Computed properties of MnPdPtO6 (P-31c)

MnPdPtO6 was derived from MnPd2O6 (P-31m) by replacing 50% of the Pd by Pt in an ordered pattern, then rearranging the Mn and Pd atoms into a pattern of space group P-31c.

Method
VASP relaxed the cell in r2SCAN+rVV10, with PBE PAW potentials (O, Mn_pv, Pd, Pt), a 520 eV cutoff, Gaussian smearing of 0.02 eV. That geometry also served for the hybrid HSE06 (VASP).

Computing times, on virtual CPUs of a shared Intel Xeon server
Method | k-points | One run
r2SCAN+rVV10 (VASP) | 5×5×3 | not given
revPBE0 (VASP) | 3×3×2 | not given
HSE06 (VASP) | 3×3×2 | not given
PBEsol+DMFT (w2dynamics) | 8×8×4 | 24 min on 8 CPUs
One run is the wall time to compute the 18-atom cell from scratch, at fixed geometry with those k-points, plus any analysis of its bands, orbitals and charges, which differs between methods. DMFT's k-points and times are for primitive cells, which can have fewer atoms, and one run covers its bands and all the iterations of its loop.

Spin-orbit coupling is left out of the properties listed below, though the crystal holds Pt. The formation energy's elemental references include antiferromagnetic fcc Mn. Bulk MnPdPtO6 (P-31c order) was computed with parallel spins. At its relaxed geometry under rev-vdW-DF2, one antiparallel start ends within 15 meV per magnetic atom, so the true order is left open.

Structure
The crystal is trigonal (P-31c). Its primitive cell in POSCAR format:
MnPdPtO6
1.0
5.2247 0 0
-2.6123 4.5247 0
0 0 8.4121
O Mn Pd Pt
12 2 2 2
Direct
0.3082 0.9941 0.1133
0.3328 0.0065 0.6133
0.6544 0.0065 0.3867
0.6667 0.9941 0.8867
0.9866 0.314 0.1133
0.9742 0.3263 0.6133
0.9742 0.6479 0.3867
0.9866 0.6726 0.8867
0.6667 0.6726 0.1133
0.6544 0.6479 0.6133
0.3328 0.3263 0.3867
0.3082 0.314 0.8867
0.9871 0.9936 0
0.6538 0.3269 0.5
0.9871 0.9936 0.5
0.6538 0.3269 0
0.3205 0.6602 0
0.3205 0.6602 0.5

Properties
Band gap (eV): r2SCAN+rVV10 gives 1.19, HSE06 gives 2.39
Formation energy (eV/atom): r2SCAN+rVV10 gives −1.029
Spin moment per atom (μB): r2SCAN+rVV10 gives 0.33, HSE06 gives 0.33
Volume per atom (Å³): r2SCAN+rVV10 gives 11.05

In r2SCAN+rVV10 the valence edge is mainly O p and Pt d; the conduction edge is mainly Pd d, Mn d and O p. revPBE0 typically makes a semiconductor's gap 0.6 eV too wide. The hybrid revPBE0 in the program VASP disagrees on the band gap, giving 3.11 eV. Dynamical mean-field theory (PBEsol+DMFT in w2dynamics; U = 6.8 eV and J = 0.76 eV on Mn d; U = 5.2 eV and J = 0.7 eV on Pd d; a static U of 8 eV on O p) describes the paramagnet at 600 K. Such results depend on U and J, and a gap is typically 0.6 eV off. The paramagnet is an insulator, whose states are 20% Mn and Pd d just below the gap and 56% just above. It has a gap of about 1.4 eV and unscreened d moments of up to 3.0 μB.